Relaxed structures: In4Ga2PAs5

The amount of Ge in In4Ga2PAs5 was varied, by putting it in place of one Ga atom (site 1 of 2) in cells of 48 and 24 atoms. In each cell the atoms and the lattice relaxed.

In4Ga2PAs5 (Pm), relaxed in PBEsol (our DFT code):
{"group": "Pm", "cell": {"a": 7.25, "b": 4.174, "c": 10.241, "beta": 90.15}, "sites": [["As", "1a", 0.3198, 0, 0.3437], ["As", "1a", 0.9873, 0, 0.0055], ["As", "1b", 0.1658, 0.5, 0.6567], ["As", "1b", 0.515, 0.5, 0.004], ["As", "1b", 0.8468, 0.5, 0.3259], ["Ga", "1b", 0.1633, 0.5, 0.4165], ["Ga", "1b", 0.8359, 0.5, 0.085], ["In", "1a", 0.3318, 0, 0.0879], ["In", "1a", 0.6685, 0, 0.4161], ["In", "1a", 0.9936, 0, 0.7488], ["In", "1b", 0.5055, 0.5, 0.7465], ["P", "1a", 0.6668, 0, 0.6636]]}

In4Ga2PAs5 (Pm), relaxed in SG4 (VASP):
{"group": "Pm", "cell": {"a": 7.244, "b": 4.169, "c": 10.23, "beta": 90.15}, "sites": [["As", "1a", 0.3196, 0, 0.3439], ["As", "1a", 0.9871, 0, 0.0055], ["As", "1b", 0.1659, 0.5, 0.6567], ["As", "1b", 0.5152, 0.5, 0.004], ["As", "1b", 0.8471, 0.5, 0.3258], ["Ga", "1b", 0.1632, 0.5, 0.4165], ["Ga", "1b", 0.8359, 0.5, 0.085], ["In", "1a", 0.3316, 0, 0.088], ["In", "1a", 0.6686, 0, 0.416], ["In", "1a", 0.9933, 0, 0.7487], ["In", "1b", 0.5058, 0.5, 0.7464], ["P", "1a", 0.6667, 0, 0.6635]]}

In4Ga2PAs5 (Pm), relaxed in HSE06 (our DFT code):
{"group": "Pm", "cell": {"a": 7.275, "b": 4.191, "c": 10.275, "beta": 90.18}, "sites": [["As", "1a", 0.3201, 0, 0.3434], ["As", "1a", 0.9876, 0, 0.0053], ["As", "1b", 0.1656, 0.5, 0.6571], ["As", "1b", 0.5143, 0.5, 0.0039], ["As", "1b", 0.8462, 0.5, 0.3263], ["Ga", "1b", 0.1634, 0.5, 0.4164], ["Ga", "1b", 0.8357, 0.5, 0.085], ["In", "1a", 0.3321, 0, 0.0878], ["In", "1a", 0.6687, 0, 0.4162], ["In", "1a", 0.9938, 0, 0.7484], ["In", "1b", 0.5056, 0.5, 0.7463], ["P", "1a", 0.6667, 0, 0.6638]]}

In4Ga2PAs5 (Pm), relaxed in LDA (CP2K):
{"group": "Pm", "cell": {"a": 7.203, "b": 4.146, "c": 10.174, "beta": 90.14}, "sites": [["As", "1a", 0.3199, 0, 0.3436], ["As", "1a", 0.9873, 0, 0.0055], ["As", "1b", 0.1658, 0.5, 0.6566], ["As", "1b", 0.5149, 0.5, 0.004], ["As", "1b", 0.8468, 0.5, 0.3259], ["Ga", "1b", 0.1634, 0.5, 0.4163], ["Ga", "1b", 0.8358, 0.5, 0.085], ["In", "1a", 0.3317, 0, 0.0878], ["In", "1a", 0.6685, 0, 0.4161], ["In", "1a", 0.9938, 0, 0.7489], ["In", "1b", 0.5054, 0.5, 0.7466], ["P", "1a", 0.6669, 0, 0.6636]]}

Ge substituting for Ga (site 1 of 2) in In4Ga2PAs5 (Pm), 12.5% Ge, relaxed in r2SCAN (our DFT code) (doubtful: the k-mesh, or the interpolation on it, may be too coarse):
48
Lattice="-7.2963 8.4078 0.0039 -7.2963 -8.4078 0.0039 7.2907 0 10.261" pbc="T T T"
As -10.839 -2.112 0.047
As -3.543 -2.092 0.043
As -3.531 2.102 0.041
As -7.38 -4.207 0.063
As -7.38 -0.024 0.07
As -0.084 0.003 0.059
As -10.853 2.102 0.056
As -7.38 4.228 0.07
Ga -8.485 -6.306 0.873
In -4.877 -4.178 0.92
Ga -8.509 -2.129 0.885
Ga -1.212 -2.075 0.881
In -12.174 -0.026 0.924
In -4.855 0.013 0.92
Ge -8.492 2.102 0.867
In -4.855 4.191 0.92
As -1.12 2.102 3.347
As -8.414 -2.109 3.355
As -1.117 -2.094 3.351
As -8.416 2.102 3.361
As -4.974 -4.205 3.541
As -4.963 -0.005 3.542
As 2.323 0.001 3.538
As -4.963 4.209 3.542
In -2.433 -4.182 4.253
Ga -6.111 -2.104 4.278
Ga 1.186 -2.1 4.274
In -9.729 -0.022 4.257
In -2.418 0.006 4.266
Ga -6.08 2.102 4.265
Ga 1.181 2.102 4.268
In -2.418 4.198 4.266
As -6.096 -2.107 6.749
As 1.201 -2.097 6.745
As -6.099 2.102 6.739
As 1.208 2.102 6.739
P -2.428 -4.209 6.802
P -9.725 0.005 6.806
P -2.44 -0.005 6.816
P -2.44 4.209 6.816
In -3.614 2.102 7.644
In -3.609 -6.306 7.657
In -0.047 -4.202 7.683
In -3.616 -2.113 7.657
In -7.344 -0.002 7.687
In -0.056 0.009 7.672
In -0.056 4.195 7.672
In -3.616 6.317 7.657

Ge substituting for Ga (site 1 of 2) in In4Ga2PAs5 (Pm), 12.5% Ge, relaxed in PBEsol (our DFT code) (doubtful: the k-mesh, or the interpolation on it, may be too coarse):
48
Lattice="-7.27 8.3821 -0.0022 -7.27 -8.3821 -0.0022 7.273 0 10.2327" pbc="T T T"
As -10.803 -2.109 0.033
As -3.533 -2.082 0.035
As -10.817 2.096 0.043
As -3.517 2.096 0.035
As -7.351 -4.193 0.056
As -7.354 -0.02 0.064
As -0.081 0.002 0.058
As -7.354 4.211 0.064
Ga -8.453 -6.287 0.862
In -4.857 -4.164 0.912
Ga -8.479 -2.121 0.875
Ga -1.209 -2.07 0.877
In -12.127 -0.027 0.91
In -4.839 0.015 0.913
Ge -8.463 2.096 0.858
In -4.839 4.176 0.913
As -8.381 -2.104 3.339
As -1.111 -2.087 3.341
As -8.383 2.096 3.346
As -1.115 2.096 3.336
As -4.951 -4.192 3.526
As -4.941 -0.007 3.528
As 2.319 0.001 3.528
As -4.941 4.198 3.528
In -2.42 -4.169 4.237
In -9.69 -0.022 4.235
Ga -6.052 2.096 4.243
Ga -6.085 -2.099 4.259
Ga 1.185 -2.092 4.261
In -2.405 0.006 4.251
Ga 1.181 2.096 4.253
In -2.405 4.185 4.251
As -6.068 -2.102 6.725
As 1.202 -2.089 6.727
As -6.071 2.096 6.712
As 1.211 2.096 6.718
P -2.412 -4.197 6.776
P -9.682 0.006 6.774
P -2.427 -0.006 6.791
P -2.427 4.197 6.791
In -3.588 -6.287 7.626
In -3.595 -2.109 7.625
In -0.052 0.012 7.648
In -3.593 2.096 7.613
In -0.052 4.179 7.648
In -3.595 6.3 7.625
In -0.042 -4.189 7.658
In -7.312 -0.002 7.656

Ge substituting for Ga (site 1 of 2) in In4Ga2PAs5 (Pm), 12.5% Ge, relaxed in SG4 (VASP) (doubtful: the k-mesh, or the interpolation on it, may be too coarse):
48
Lattice="-7.2641 8.3747 -0.0023 -7.2641 -8.3747 -0.0023 7.2673 0 10.2226" pbc="T T T"
As -10.792 -2.108 0.032
As -3.528 -2.079 0.034
As -10.806 2.094 0.043
As -3.512 2.094 0.034
As -7.346 -4.19 0.057
As -7.35 -0.019 0.067
As -0.081 0.002 0.059
As -7.35 4.207 0.067
Ga -8.445 -6.281 0.861
In -4.853 -4.159 0.912
Ga -8.472 -2.12 0.873
Ga -1.208 -2.067 0.875
In -12.117 -0.028 0.91
In -4.835 0.016 0.914
Ge -8.456 2.094 0.855
In -4.835 4.171 0.914
As -8.373 -2.102 3.335
As -1.109 -2.085 3.337
As -8.375 2.094 3.338
As -1.113 2.094 3.331
As -4.949 -4.189 3.525
As -4.938 -0.008 3.528
As 2.315 0.002 3.528
As -4.938 4.195 3.528
In -2.418 -4.166 4.231
In -9.682 -0.022 4.229
In -2.404 0.006 4.249
Ga -6.048 2.094 4.237
Ga 1.178 2.094 4.249
In -2.404 4.181 4.249
Ga -6.081 -2.098 4.255
Ga 1.183 -2.09 4.258
As -6.063 -2.101 6.718
As 1.201 -2.087 6.721
As -6.065 2.094 6.704
As 1.211 2.094 6.711
P -2.409 -4.194 6.767
P -9.673 0.007 6.765
P -2.425 -0.006 6.785
P -2.425 4.193 6.785
In -3.582 -6.281 7.617
In -0.043 -4.185 7.65
In -3.59 -2.109 7.615
In -7.307 -0.002 7.647
In -0.054 0.012 7.641
In -3.589 2.094 7.605
In -0.054 4.175 7.641
In -3.59 6.296 7.615

Ge substituting for Ga (site 1 of 2) in In4Ga2PAs5 (Pm), 12.5% Ge, relaxed in HSE06 (our DFT code) (doubtful: the k-mesh, or the interpolation on it, may be too coarse):
48
Lattice="-7.3021 8.4078 0.005 -7.3021 -8.4078 0.005 7.2949 0 10.273" pbc="T T T"
As -10.853 -2.113 0.044
As -3.551 -2.091 0.039
As -3.537 2.102 0.038
As -7.383 -4.206 0.059
As -7.387 -0.015 0.069
As -0.081 0.002 0.054
As -10.86 2.102 0.055
As -7.387 4.219 0.069
Ga -8.493 -6.306 0.877
In -4.881 -4.179 0.917
Ga -8.517 -2.126 0.89
Ga -1.215 -2.077 0.885
In -12.183 -0.025 0.922
In -4.861 0.014 0.918
Ge -8.501 2.102 0.874
In -4.861 4.19 0.918
As -8.425 -2.109 3.368
As -1.123 -2.095 3.363
As -8.427 2.102 3.368
As -1.125 2.102 3.358
As -4.972 -4.205 3.54
As -4.962 -0.006 3.541
As 2.33 0.001 3.535
As -4.962 4.21 3.541
In -2.436 -4.182 4.264
Ga -6.114 -2.104 4.285
Ga 1.188 -2.1 4.28
In -9.738 -0.021 4.269
In -2.421 0.005 4.277
Ga -6.083 2.102 4.271
Ga 1.184 2.102 4.273
In -2.421 4.198 4.277
P -2.431 -4.209 6.813
As -6.1 -2.107 6.765
As 1.202 -2.096 6.76
P -9.734 0.005 6.818
P -2.444 -0.005 6.827
As -6.103 2.102 6.754
As 1.21 2.102 6.752
P -2.444 4.209 6.827
In -3.612 -6.306 7.667
In -0.05 -4.202 7.69
In -3.618 -2.114 7.666
In -7.352 -0.002 7.695
In -0.059 0.01 7.679
In -3.616 2.102 7.653
In -0.059 4.194 7.679
In -3.618 6.318 7.666

Ge substituting for Ga (site 1 of 2) in In4Ga2PAs5 (Pm), 12.5% Ge, relaxed in LDA (CP2K) (doubtful: the k-mesh, or the interpolation on it, may be too coarse):
48
Lattice="-7.2216 8.325 -0.0028 -7.2216 -8.325 -0.0028 7.2254 0 10.1647" pbc="T T T"
As -10.731 -2.096 0.031
As -3.51 -2.067 0.034
As -10.74 2.081 0.043
As -3.492 2.081 0.035
As -7.3 -4.164 0.056
As -7.307 -0.016 0.065
As -0.078 0.002 0.059
As -7.307 4.178 0.065
Ga -8.395 -6.244 0.856
In -4.822 -4.136 0.904
Ga -8.423 -2.106 0.869
Ga -1.202 -2.056 0.871
In -12.043 -0.027 0.902
In -4.808 0.017 0.906
Ge -8.408 2.081 0.852
In -4.808 4.146 0.906
As -8.327 -2.089 3.317
As -1.105 -2.073 3.32
As -8.328 2.081 3.318
As -1.109 2.081 3.314
As -4.919 -4.164 3.501
As -4.908 -0.008 3.504
As 2.303 0.001 3.504
As -4.908 4.171 3.504
In -2.405 -4.142 4.207
Ga -6.046 -2.085 4.231
Ga 1.176 -2.077 4.233
In -9.627 -0.021 4.204
In -2.391 0.006 4.223
Ga -6.012 2.081 4.212
Ga 1.172 2.081 4.223
In -2.391 4.157 4.223
P -2.393 -4.169 6.73
As -6.028 -2.089 6.68
As 1.194 -2.074 6.683
P -9.615 0.007 6.727
P -2.409 -0.006 6.745
As -6.029 2.081 6.666
As 1.204 2.081 6.672
P -2.409 4.169 6.745
In -3.564 -6.244 7.576
In -0.039 -4.161 7.608
In -3.571 -2.095 7.573
In -7.26 -0.002 7.605
In -0.05 0.013 7.599
In -3.568 2.081 7.563
In -0.05 4.149 7.599
In -3.571 6.258 7.573

Ge substituting for Ga (site 1 of 2) in In4Ga2PAs5 (Pm), 25% Ge, relaxed in r2SCAN (our DFT code):
24
Lattice="0 -8.4557 0 7.2791 -4.2278 -0.0078 -0.011 4.2278 10.2812" pbc="T T T"
As 3.733 -10.57 0.048
As 7.193 -8.518 0.043
As 3.759 -6.342 0.04
As 7.193 -4.166 0.043
Ge 6.14 -6.342 0.842
Ga 6.07 -10.57 0.877
In 2.426 -8.452 0.913
In 2.426 -4.232 0.913
As 6.15 -10.57 3.351
As 6.155 -6.342 3.355
As 2.31 -4.234 3.537
As 2.31 0.006 3.537
In 4.851 -8.465 4.268
Ga 1.175 -6.342 4.289
In 4.851 -4.219 4.268
Ga 1.194 -2.114 4.273
As 1.199 -2.114 6.741
P 4.84 -8.45 6.821
As 1.19 -6.342 6.76
P 4.84 -4.233 6.821
In 7.228 -8.447 7.674
In 3.669 -6.342 7.676
In 7.228 -4.237 7.674
In 3.678 -2.114 7.66

Ge substituting for Ga (site 1 of 2) in In4Ga2PAs5 (Pm), 25% Ge, relaxed in PBEsol (our DFT code):
24
Lattice="0 -8.4191 0 7.2665 -4.2096 -0.0031 -0.0045 4.2096 10.2382" pbc="T T T"
As 3.736 -10.524 0.041
As 3.733 -6.314 0.035
As 7.184 -8.46 0.053
As 7.184 -4.169 0.053
Ge 6.101 -6.314 0.844
Ga 6.062 -10.524 0.881
In 2.424 -8.428 0.917
In 2.424 -4.2 0.917
As 6.148 -10.524 3.347
As 6.147 -6.314 3.342
As 2.314 -4.215 3.531
As 2.314 0.006 3.531
In 4.847 -8.428 4.248
In 4.847 -4.2 4.248
Ga 1.182 -6.314 4.266
Ga 1.198 -2.105 4.254
As 1.198 -6.314 6.732
As 1.196 -2.105 6.722
P 4.839 -8.415 6.791
P 4.839 -4.214 6.791
In 7.216 -8.418 7.648
In 3.671 -6.314 7.637
In 7.216 -4.21 7.648
In 3.673 -2.105 7.62

Ge substituting for Ga (site 1 of 2) in In4Ga2PAs5 (Pm), 25% Ge, relaxed in SG4 (VASP):
24
Lattice="0 -8.4103 0 7.2545 -4.2051 -0.0022 -0.0032 4.2051 10.2257" pbc="T T T"
As 3.729 -10.513 0.044
As 3.738 -6.308 0.039
As 7.17 -8.455 0.054
As 7.17 -4.16 0.054
Ge 6.104 -6.308 0.84
Ga 6.051 -10.513 0.879
In 2.419 -8.416 0.914
In 2.419 -4.2 0.914
As 6.138 -10.513 3.341
As 6.139 -6.308 3.334
As 2.307 -4.212 3.528
As 2.307 0.006 3.528
In 4.839 -8.419 4.243
In 4.839 -4.197 4.243
Ga 1.178 -6.308 4.265
Ga 1.193 -2.103 4.252
As 1.195 -6.308 6.726
As 1.197 -2.103 6.715
P 4.829 -8.405 6.782
P 4.829 -4.211 6.782
In 7.201 -8.408 7.64
In 3.667 -6.308 7.63
In 7.201 -4.208 7.64
In 3.672 -2.103 7.614

Ge substituting for Ga (site 1 of 2) in In4Ga2PAs5 (Pm), 25% Ge, relaxed in HSE06 (our DFT code):
24
Lattice="0 -8.4633 0 7.2909 -4.2317 -0.0097 -0.0138 4.2317 10.2758" pbc="T T T"
As 3.739 -10.579 0.044
As 7.211 -8.52 0.046
As 3.747 -6.347 0.035
As 7.211 -4.175 0.046
Ge 6.132 -6.347 0.831
Ga 6.082 -10.579 0.88
In 2.43 -8.461 0.91
In 2.43 -4.234 0.91
As 6.156 -6.347 3.347
As 6.156 -10.579 3.36
As 2.321 -4.239 3.533
As 2.321 0.007 3.533
In 4.86 -8.47 4.265
Ga 1.181 -6.347 4.285
In 4.86 -4.225 4.265
Ga 1.197 -2.116 4.261
As 1.198 -2.116 6.739
P 4.848 -8.457 6.818
As 1.19 -6.347 6.766
P 4.848 -4.238 6.818
In 3.682 -2.116 7.648
In 7.237 -8.453 7.67
In 3.676 -6.347 7.667
In 7.237 -4.242 7.67

Ge substituting for Ga (site 1 of 2) in In4Ga2PAs5 (Pm), 25% Ge, relaxed in LDA (CP2K):
24
Lattice="0 -8.3617 0 7.2172 -4.1809 -0.0027 -0.004 4.1809 10.1702" pbc="T T T"
As 3.71 -10.452 0.041
As 3.714 -6.271 0.038
As 7.134 -8.399 0.055
As 7.134 -4.144 0.055
Ge 6.062 -6.271 0.84
Ga 6.019 -10.452 0.876
In 2.408 -8.371 0.91
In 2.408 -4.172 0.91
As 6.105 -10.452 3.325
As 6.105 -6.271 3.315
As 2.297 -4.186 3.507
As 2.297 0.006 3.507
In 4.814 -8.37 4.218
Ga 1.173 -6.271 4.237
In 4.814 -4.173 4.218
Ga 1.189 -2.09 4.227
P 4.807 -8.356 6.745
As 1.19 -6.271 6.687
P 4.807 -4.186 6.745
As 1.188 -2.09 6.68
In 7.168 -8.362 7.6
In 3.645 -6.271 7.587
In 7.168 -4.18 7.6
In 3.65 -2.09 7.571
